Relaxed structures: Al8P2As3Sb3

In Al8P2As3Sb3, every As atom was replaced by N or Bi. Each began in the structure of Al8P2As3Sb3, and the atoms and the lattice relaxed within its symmetry.

Al8P2N3Sb3 (P3m1), unstable to distortion according to a learned potential, relaxed in r2SCAN (VASP):
{"group": "P3m1", "cell": {"a": 3.526, "c": 27.175}, "sites": [["Al", "1b", "1/3", "2/3", 0.0026], ["Al", "1b", "1/3", "2/3", 0.2127], ["Al", "1b", "1/3", "2/3", 0.5644], ["Al", "1b", "1/3", "2/3", 0.7133], ["Al", "1c", "2/3", "1/3", 0.1252], ["Al", "1c", "2/3", "1/3", 0.3847], ["Al", "1c", "2/3", "1/3", 0.6404], ["Al", "1c", "2/3", "1/3", 0.8811], ["N", "1b", "1/3", "2/3", 0.6364], ["N", "1c", "2/3", "1/3", 0.1946], ["N", "1c", "2/3", "1/3", 0.7104], ["P", "1b", "1/3", "2/3", 0.0884], ["P", "1c", "2/3", "1/3", 0.9663], ["Sb", "1b", "1/3", "2/3", 0.3125], ["Sb", "1b", "1/3", "2/3", 0.823], ["Sb", "1c", "2/3", "1/3", 0.4922]]}

Al8P2N3Sb3 (P3m1), unstable to distortion according to a learned potential, relaxed in PBE (VASP):
{"group": "P3m1", "cell": {"a": 3.535, "c": 27.539}, "sites": [["Al", "1b", "1/3", "2/3", 0.0035], ["Al", "1b", "1/3", "2/3", 0.2124], ["Al", "1b", "1/3", "2/3", 0.5637], ["Al", "1b", "1/3", "2/3", 0.7125], ["Al", "1c", "2/3", "1/3", 0.1256], ["Al", "1c", "2/3", "1/3", 0.3851], ["Al", "1c", "2/3", "1/3", 0.6399], ["Al", "1c", "2/3", "1/3", 0.8825], ["N", "1b", "1/3", "2/3", 0.636], ["N", "1c", "2/3", "1/3", 0.1946], ["N", "1c", "2/3", "1/3", 0.7101], ["P", "1b", "1/3", "2/3", 0.0886], ["P", "1c", "2/3", "1/3", 0.967], ["Sb", "1b", "1/3", "2/3", 0.312], ["Sb", "1b", "1/3", "2/3", 0.8234], ["Sb", "1c", "2/3", "1/3", 0.4908]]}

Al8P2Bi3Sb3 (P3m1), relaxed in PBE (VASP):
{"group": "P3m1", "cell": {"a": 4.316, "c": 28.476}, "sites": [["Al", "1b", "1/3", "2/3", 0.0005], ["Al", "1b", "1/3", "2/3", 0.2404], ["Al", "1b", "1/3", "2/3", 0.4965], ["Al", "1b", "1/3", "2/3", 0.7652], ["Al", "1c", "2/3", "1/3", 0.1061], ["Al", "1c", "2/3", "1/3", 0.3684], ["Al", "1c", "2/3", "1/3", 0.6309], ["Al", "1c", "2/3", "1/3", 0.8937], ["Bi", "1b", "1/3", "2/3", 0.5939], ["Bi", "1c", "2/3", "1/3", 0.2036], ["Bi", "1c", "2/3", "1/3", 0.728], ["P", "1b", "1/3", "2/3", 0.0847], ["P", "1c", "2/3", "1/3", 0.9779], ["Sb", "1b", "1/3", "2/3", 0.3352], ["Sb", "1b", "1/3", "2/3", 0.8596], ["Sb", "1c", "2/3", "1/3", 0.4634]]}
